Relaxed structures: MoO3

In MoO3, a fraction x of the Mo atoms was replaced by W. Every composition used one cell of 16 atoms with 4 of these sites, and the atoms and the lattice relaxed.

Mo3WO12 (Cm), relaxed in r2SCAN+rVV10 (VASP):
{"group": "Cm", "cell": {"a": 7.732, "b": 7.406, "c": 7.203, "beta": 107.78}, "sites": [["Mo", "2a", 0.1527, 0, 0.2122], ["Mo", "4b", 0.0994, 0.2495, 0.7878], ["O", "2a", 0.0842, 0, 0.8635], ["O", "2a", 0.0877, 0.5, 0.8688], ["O", "2a", 0.2363, 0, 0.4553], ["O", "2a", 0.2406, 0.5, 0.4571], ["O", "2a", 0.4134, 0, 0.177], ["O", "2a", 0.4156, 0.5, 0.1757], ["O", "4b", 0.0121, 0.2521, 0.545], ["O", "4b", 0.1631, 0.2496, 0.1347], ["O", "4b", 0.334, 0.2486, 0.8231], ["W", "2a", 0.1523, 0.5, 0.2094]]}

Mo3WO12 (Cm), relaxed in rev-vdW-DF2 (VASP):
{"group": "Cm", "cell": {"a": 7.738, "b": 7.441, "c": 7.412, "beta": 107.1}, "sites": [["Mo", "2a", 0.1534, 0, 0.2076], ["Mo", "4b", 0.0987, 0.2497, 0.7926], ["O", "2a", 0.0852, 0, 0.8648], ["O", "2a", 0.088, 0.5, 0.8719], ["O", "2a", 0.2322, 0, 0.4444], ["O", "2a", 0.2386, 0.5, 0.4458], ["O", "2a", 0.4127, 0, 0.174], ["O", "2a", 0.4145, 0.5, 0.1708], ["O", "4b", 0.0151, 0.2534, 0.5561], ["O", "4b", 0.1624, 0.2494, 0.1322], ["O", "4b", 0.335, 0.2492, 0.8272], ["W", "2a", 0.153, 0.5, 0.2043]]}

MoWO6 (P-1), relaxed in r2SCAN+rVV10 (VASP):
{"group": "P-1", "cell": {"a": 5.34, "b": 5.341, "c": 7.21, "alpha": 77.61, "beta": 77.67, "gamma": 88.27}, "sites": [["Mo", "2i", 0.0931, 0.844, 0.2134], ["O", "2i", 0.0167, 0.7615, 0.4554], ["O", "2i", 0.1623, 0.4152, 0.8241], ["O", "2i", 0.165, 0.9156, 0.8615], ["O", "2i", 0.3331, 0.0848, 0.1739], ["O", "2i", 0.3379, 0.588, 0.1324], ["O", "2i", 0.4937, 0.7382, 0.543], ["W", "2i", 0.4057, 0.6562, 0.7896]]}

MoWO6 (P-1), relaxed in rev-vdW-DF2 (VASP):
{"group": "P-1", "cell": {"a": 5.359, "b": 5.36, "c": 7.419, "alpha": 78.16, "beta": 78.09, "gamma": 88.46}, "sites": [["Mo", "2i", 0.0924, 0.8435, 0.2084], ["O", "2i", 0.0213, 0.7653, 0.4442], ["O", "2i", 0.1623, 0.4137, 0.8272], ["O", "2i", 0.1639, 0.9143, 0.8635], ["O", "2i", 0.3343, 0.0853, 0.169], ["O", "2i", 0.3381, 0.5887, 0.1292], ["O", "2i", 0.4933, 0.7343, 0.5545], ["W", "2i", 0.4068, 0.6564, 0.7949]]}

MoW3O12 (Cm), relaxed in r2SCAN+rVV10 (VASP):
{"group": "Cm", "cell": {"a": 7.609, "b": 7.472, "c": 7.201, "beta": 106.86}, "sites": [["Mo", "2a", 0.3395, 0, 0.7853], ["O", "2a", 0.0829, 0.5, 0.8275], ["O", "2a", 0.0854, 0, 0.8253], ["O", "2a", 0.2589, 0.5, 0.5422], ["O", "2a", 0.264, 0, 0.5439], ["O", "2a", 0.411, 0.5, 0.1341], ["O", "2a", 0.4138, 0, 0.1401], ["O", "4b", 0.1643, 0.2491, 0.1731], ["O", "4b", 0.3357, 0.2501, 0.8639], ["O", "4b", 0.489, 0.2527, 0.458], ["W", "2a", 0.3401, 0.5, 0.7882], ["W", "4b", 0.4131, 0.2498, 0.2117]]}

MoW3O12 (Cm), relaxed in rev-vdW-DF2 (VASP):
{"group": "Cm", "cell": {"a": 7.635, "b": 7.511, "c": 7.404, "beta": 106.3}, "sites": [["Mo", "2a", 0.3392, 0, 0.7903], ["O", "2a", 0.0835, 0.5, 0.8318], ["O", "2a", 0.0861, 0, 0.8281], ["O", "2a", 0.2608, 0.5, 0.5534], ["O", "2a", 0.2676, 0, 0.5548], ["O", "2a", 0.4105, 0.5, 0.1308], ["O", "2a", 0.4126, 0, 0.1382], ["O", "4b", 0.1637, 0.2497, 0.1694], ["O", "4b", 0.3366, 0.25, 0.8665], ["O", "4b", 0.4862, 0.2538, 0.447], ["W", "2a", 0.3397, 0.5, 0.7936], ["W", "4b", 0.4135, 0.2499, 0.2065]]}

WO3 (P21/m), relaxed in r2SCAN+rVV10 (VASP):
{"group": "P2_1/m", "cell": {"a": 3.766, "b": 3.758, "c": 7.172, "beta": 105.19}, "sites": [["O", "2e", 0.0689, 0.25, 0.1382], ["O", "2e", 0.2298, 0.75, 0.4578], ["O", "2e", 0.4137, 0.25, 0.8289], ["W", "2e", 0.1086, 0.75, 0.2129]]}

WO3 (P21/m), relaxed in rev-vdW-DF2 (VASP):
{"group": "P2_1/m", "cell": {"a": 3.787, "b": 3.776, "c": 7.371, "beta": 104.84}, "sites": [["O", "2e", 0.0674, 0.25, 0.1353], ["O", "2e", 0.2239, 0.75, 0.4472], ["O", "2e", 0.4156, 0.25, 0.832], ["W", "2e", 0.105, 0.75, 0.2077]]}
